Relaxed structures: BaGe7P12

The amount of Pb in BaGe7P12 was varied, by putting it in place of one Ge atom (6-fold site) in cells of 40 and 20 atoms. In each cell the atoms and the lattice relaxed.

BaGe7P12 (R-3), relaxed in SG4 (VASP):
{"group": "R-3", "cell": {"a": 12.495, "c": 9.18}, "sites": [["Ba", "3a", 0, 0, 0], ["Ge", "3b", 0, 0, 0.5], ["Ge", "18f", 0.032, 0.6027, 0.0478], ["P", "18f", 0.0102, 0.438, 0.7027], ["P", "18f", 0.07, 0.1708, 0.6859]]}

BaGe7P12 (R-3), relaxed in HISS (our DFT code):
{"group": "R-3", "cell": {"a": 12.64, "c": 9.294}, "sites": [["Ba", "3a", 0, 0, 0], ["Ge", "3b", 0, 0, 0.5], ["Ge", "18f", 0.0299, 0.6013, 0.0458], ["P", "18f", 0.0037, 0.4333, 0.7077], ["P", "18f", 0.067, 0.1717, 0.6797]]}

Pb substituting for Ge (6-fold site) in BaGe7P12 (R-3), 7.14% Pb, relaxed in HSE06 (our DFT code):
{"group": "R-3", "cell": {"a": 12.801, "c": 18.684}, "sites": [["Ba", "6c", 0, 0, 0.2526], ["Ge", "3b", 0, 0, 0.5], ["Ge", "18f", 0.0278, 0.604, 0.727], ["Ge", "18f", 0.0297, 0.5983, 0.2268], ["P", "18f", 0.002, 0.4371, 0.8971], ["P", "18f", 0.0091, 0.4325, 0.397], ["P", "18f", 0.0638, 0.1696, 0.4099], ["P", "18f", 0.0733, 0.1867, 0.903], ["Pb", "3a", 0, 0, 0]]}

Pb substituting for Ge (6-fold site) in BaGe7P12 (R-3), 7.14% Pb, relaxed in PBEsol (our DFT code):
{"group": "R-3", "cell": {"a": 12.692, "c": 18.408}, "sites": [["Ba", "6c", 0, 0, 0.2519], ["Ge", "3b", 0, 0, 0.5], ["Ge", "18f", 0.0284, 0.6047, 0.7258], ["Ge", "18f", 0.0302, 0.598, 0.226], ["P", "18f", 0.0058, 0.4408, 0.8995], ["P", "18f", 0.0134, 0.4355, 0.3997], ["P", "18f", 0.0642, 0.1691, 0.4074], ["P", "18f", 0.0742, 0.1872, 0.8999], ["Pb", "3a", 0, 0, 0]]}

Pb substituting for Ge (6-fold site) in BaGe7P12 (R-3), 7.14% Pb, relaxed in r2SCAN (our DFT code):
{"group": "R-3", "cell": {"a": 12.834, "c": 18.7}, "sites": [["Ba", "6c", 0, 0, 0.2524], ["Ge", "3b", 0, 0, 0.5], ["Ge", "18f", 0.0273, 0.6036, 0.727], ["Ge", "18f", 0.029, 0.5979, 0.2268], ["P", "18f", 0.0021, 0.4373, 0.8974], ["P", "18f", 0.009, 0.4329, 0.3972], ["P", "18f", 0.0634, 0.1708, 0.4096], ["P", "18f", 0.0728, 0.1876, 0.9024], ["Pb", "3a", 0, 0, 0]]}

Pb substituting for Ge (6-fold site) in BaGe7P12 (R-3), 7.14% Pb, relaxed in SG4 (VASP):
{"group": "R-3", "cell": {"a": 12.611, "c": 18.31}, "sites": [["Ba", "6c", 0, 0, 0.2518], ["Ge", "3b", 0, 0, 0.5], ["Ge", "18f", 0.0292, 0.6054, 0.7256], ["Ge", "18f", 0.0309, 0.5984, 0.2259], ["P", "18f", 0.0073, 0.4416, 0.8997], ["P", "18f", 0.015, 0.436, 0.3999], ["P", "18f", 0.0654, 0.169, 0.4071], ["P", "18f", 0.0756, 0.1874, 0.8994], ["Pb", "3a", 0, 0, 0]]}

Pb substituting for Ge (6-fold site) in BaGe7P12 (R-3), 7.14% Pb, relaxed in HISS (our DFT code):
{"group": "R-3", "cell": {"a": 12.743, "c": 18.613}, "sites": [["Ba", "6c", 0, 0, 0.2526], ["Ge", "3b", 0, 0, 0.5], ["Ge", "18f", 0.0274, 0.6036, 0.7272], ["Ge", "18f", 0.0293, 0.5981, 0.227], ["P", "18f", 0.0013, 0.4361, 0.8965], ["P", "18f", 0.0082, 0.4315, 0.3964], ["P", "18f", 0.0634, 0.17, 0.4105], ["P", "18f", 0.0729, 0.1867, 0.9037], ["Pb", "3a", 0, 0, 0]]}

Pb substituting for Ge (6-fold site) in BaGe7P12 (R-3), 14.3% Pb, relaxed in HSE06 (our DFT code):
{"group": "R-3", "cell": {"a": 12.902, "c": 9.363}, "sites": [["Ba", "3a", 0, 0, 0], ["Ge", "18f", 0.0272, 0.6009, 0.046], ["P", "18f", 0.007, 0.4354, 0.7057], ["P", "18f", 0.0699, 0.1851, 0.6933], ["Pb", "3b", 0, 0, 0.5]]}

Pb substituting for Ge (6-fold site) in BaGe7P12 (R-3), 14.3% Pb, relaxed in PBEsol (our DFT code):
{"group": "R-3", "cell": {"a": 12.783, "c": 9.233}, "sites": [["Ba", "3a", 0, 0, 0], ["Ge", "18f", 0.0278, 0.6012, 0.0477], ["P", "18f", 0.0115, 0.4388, 0.7012], ["P", "18f", 0.0711, 0.1857, 0.6995], ["Pb", "3b", 0, 0, 0.5]]}

Pb substituting for Ge (6-fold site) in BaGe7P12 (R-3), 14.3% Pb, relaxed in r2SCAN (our DFT code):
{"group": "R-3", "cell": {"a": 12.935, "c": 9.374}, "sites": [["Ba", "3a", 0, 0, 0], ["Ge", "18f", 0.0267, 0.6006, 0.0458], ["P", "18f", 0.0069, 0.4357, 0.7053], ["P", "18f", 0.0695, 0.1861, 0.6944], ["Pb", "3b", 0, 0, 0.5]]}

Pb substituting for Ge (6-fold site) in BaGe7P12 (R-3), 14.3% Pb, relaxed in SG4 (VASP):
{"group": "R-3", "cell": {"a": 12.695, "c": 9.178}, "sites": [["Ba", "3a", 0, 0, 0], ["Ge", "18f", 0.0285, 0.6017, 0.048], ["P", "18f", 0.0134, 0.4397, 0.7007], ["P", "18f", 0.0723, 0.1861, 0.7006], ["Pb", "3b", 0, 0, 0.5]]}

Pb substituting for Ge (6-fold site) in BaGe7P12 (R-3), 14.3% Pb, relaxed in HISS (our DFT code):
{"group": "R-3", "cell": {"a": 12.846, "c": 9.321}, "sites": [["Ba", "3a", 0, 0, 0], ["Ge", "18f", 0.0268, 0.6005, 0.0456], ["P", "18f", 0.0059, 0.4344, 0.7068], ["P", "18f", 0.0693, 0.185, 0.6918], ["Pb", "3b", 0, 0, 0.5]]}
